Relaxed structures: Ga3Al4As7

In Ga3Al4As7, every As atom was replaced by P or Sb. Each began in the structure of Ga3Al4As7, and the atoms and the lattice relaxed within its symmetry.

Ga3Al4As7 (I-4m2), relaxed in PBEsol:
{"group": "I-4m2", "cell": {"a": 4.011, "c": 39.629}, "sites": [["Al", "4e", 0, 0, 0.143], ["Al", "4e", 0, 0, 0.4286], ["As", "2d", 0, 0.5, 0.75], ["As", "4f", 0, 0.5, 0.0357], ["As", "4f", 0, 0.5, 0.1787], ["As", "4f", 0, 0.5, 0.6072], ["Ga", "2a", 0, 0, 0], ["Ga", "4e", 0, 0, 0.2856]]}

Ga3Al4As7 (I-4m2), relaxed in HSE06:
{"group": "I-4m2", "cell": {"a": 4.02, "c": 39.759}, "sites": [["Al", "4e", 0, 0, 0.1429], ["Al", "4e", 0, 0, 0.4286], ["As", "2d", 0, 0.5, 0.75], ["As", "4f", 0, 0.5, 0.0358], ["As", "4f", 0, 0.5, 0.1785], ["As", "4f", 0, 0.5, 0.6071], ["Ga", "2a", 0, 0, 0], ["Ga", "4e", 0, 0, 0.2857]]}

Ga3Al4As7 (I-4m2), relaxed in LC-ωPBE:
{"group": "I-4m2", "cell": {"a": 3.954, "c": 39.28}, "sites": [["Al", "4e", 0, 0, 0.1432], ["Al", "4e", 0, 0, 0.4286], ["As", "2d", 0, 0.5, 0.75], ["As", "4f", 0, 0.5, 0.0355], ["As", "4f", 0, 0.5, 0.1791], ["As", "4f", 0, 0.5, 0.6073], ["Ga", "2a", 0, 0, 0], ["Ga", "4e", 0, 0, 0.2854]]}

Ga3Al4P7 (I-4m2), relaxed in r2SCAN:
{"group": "I-4m2", "cell": {"a": 3.868, "c": 38.249}, "sites": [["Al", "4e", 0, 0, 0.1431], ["Al", "4e", 0, 0, 0.4286], ["Ga", "2a", 0, 0, 0], ["Ga", "4e", 0, 0, 0.2855], ["P", "2d", 0, 0.5, 0.75], ["P", "4f", 0, 0.5, 0.0357], ["P", "4f", 0, 0.5, 0.1788], ["P", "4f", 0, 0.5, 0.6072]]}

Ga3Al4P7 (I-4m2), relaxed in PBEsol:
{"group": "I-4m2", "cell": {"a": 3.861, "c": 38.174}, "sites": [["Al", "4e", 0, 0, 0.1431], ["Al", "4e", 0, 0, 0.4286], ["Ga", "2a", 0, 0, 0], ["Ga", "4e", 0, 0, 0.2855], ["P", "2d", 0, 0.5, 0.75], ["P", "4f", 0, 0.5, 0.0356], ["P", "4f", 0, 0.5, 0.1789], ["P", "4f", 0, 0.5, 0.6073]]}

Ga3Al4P7 (I-4m2), relaxed in HSE06:
{"group": "I-4m2", "cell": {"a": 3.87, "c": 38.289}, "sites": [["Al", "4e", 0, 0, 0.1429], ["Al", "4e", 0, 0, 0.4286], ["Ga", "2a", 0, 0, 0], ["Ga", "4e", 0, 0, 0.2856], ["P", "2d", 0, 0.5, 0.75], ["P", "4f", 0, 0.5, 0.0358], ["P", "4f", 0, 0.5, 0.1786], ["P", "4f", 0, 0.5, 0.6072]]}

Ga3Al4P7 (I-4m2), relaxed in LC-ωPBE:
{"group": "I-4m2", "cell": {"a": 3.821, "c": 37.944}, "sites": [["Al", "4e", 0, 0, 0.1433], ["Al", "4e", 0, 0, 0.4286], ["Ga", "2a", 0, 0, 0], ["Ga", "4e", 0, 0, 0.2854], ["P", "2d", 0, 0.5, 0.75], ["P", "4f", 0, 0.5, 0.0355], ["P", "4f", 0, 0.5, 0.1792], ["P", "4f", 0, 0.5, 0.6073]]}

Ga3Al4Sb7 (I-4m2), relaxed in PBEsol:
{"group": "I-4m2", "cell": {"a": 4.347, "c": 42.843}, "sites": [["Al", "4e", 0, 0, 0.1433], ["Al", "4e", 0, 0, 0.4287], ["Ga", "2a", 0, 0, 0], ["Ga", "4e", 0, 0, 0.2854], ["Sb", "2d", 0, 0.5, 0.75], ["Sb", "4f", 0, 0.5, 0.0355], ["Sb", "4f", 0, 0.5, 0.1791], ["Sb", "4f", 0, 0.5, 0.6073]]}

Ga3Al4Sb7 (I-4m2), relaxed in HSE06:
{"group": "I-4m2", "cell": {"a": 4.354, "c": 43.089}, "sites": [["Al", "4e", 0, 0, 0.0714], ["Al", "4e", 0, 0, 0.3569], ["Ga", "2b", 0, 0, 0.5], ["Ga", "4e", 0, 0, 0.2145], ["Sb", "2c", 0, 0.5, 0.25], ["Sb", "4f", 0, 0.5, 0.1072], ["Sb", "4f", 0, 0.5, 0.5356], ["Sb", "4f", 0, 0.5, 0.6789]]}

Ga3Al4Sb7 (I-4m2), relaxed in LC-ωPBE:
{"group": "I-4m2", "cell": {"a": 4.272, "c": 42.504}, "sites": [["Al", "4e", 0, 0, 0.1435], ["Al", "4e", 0, 0, 0.4287], ["Ga", "2a", 0, 0, 0], ["Ga", "4e", 0, 0, 0.2852], ["Sb", "2d", 0, 0.5, 0.75], ["Sb", "4f", 0, 0.5, 0.0352], ["Sb", "4f", 0, 0.5, 0.1796], ["Sb", "4f", 0, 0.5, 0.6074]]}

Ga3Al4P7 (I-4m2), held on the lattice of Ga3Al4As7, relaxed in r2SCAN:
{"group": "I-4m2", "cell": {"a": 4.014, "c": 39.676}, "sites": [["Al", "4e", 0, 0, 0.143], ["Al", "4e", 0, 0, 0.4286], ["Ga", "2a", 0, 0, 0], ["Ga", "4e", 0, 0, 0.2856], ["P", "2d", 0, 0.5, 0.75], ["P", "4f", 0, 0.5, 0.0358], ["P", "4f", 0, 0.5, 0.1786], ["P", "4f", 0, 0.5, 0.6072]]}

Ga3Al4P7 (I-4m2), held on the lattice of Ga3Al4As7, relaxed in PBEsol:
{"group": "I-4m2", "cell": {"a": 4.011, "c": 39.629}, "sites": [["Al", "4e", 0, 0, 0.143], ["Al", "4e", 0, 0, 0.4286], ["Ga", "2a", 0, 0, 0], ["Ga", "4e", 0, 0, 0.2856], ["P", "2d", 0, 0.5, 0.75], ["P", "4f", 0, 0.5, 0.0357], ["P", "4f", 0, 0.5, 0.1787], ["P", "4f", 0, 0.5, 0.6072]]}

Ga3Al4P7 (I-4m2), held on the lattice of Ga3Al4As7, relaxed in HSE06:
{"group": "I-4m2", "cell": {"a": 4.02, "c": 39.759}, "sites": [["Al", "4e", 0, 0, 0.1428], ["Al", "4e", 0, 0, 0.4286], ["Ga", "2a", 0, 0, 0], ["Ga", "4e", 0, 0, 0.2857], ["P", "2d", 0, 0.5, 0.75], ["P", "4f", 0, 0.5, 0.0359], ["P", "4f", 0, 0.5, 0.1784], ["P", "4f", 0, 0.5, 0.6071]]}

Ga3Al4P7 (I-4m2), held on the lattice of Ga3Al4As7, relaxed in LC-ωPBE:
{"group": "I-4m2", "cell": {"a": 3.954, "c": 39.28}, "sites": [["Al", "4e", 0, 0, 0.1433], ["Al", "4e", 0, 0, 0.4286], ["Ga", "2a", 0, 0, 0], ["Ga", "4e", 0, 0, 0.2854], ["P", "2d", 0, 0.5, 0.75], ["P", "4f", 0, 0.5, 0.0355], ["P", "4f", 0, 0.5, 0.1792], ["P", "4f", 0, 0.5, 0.6073]]}
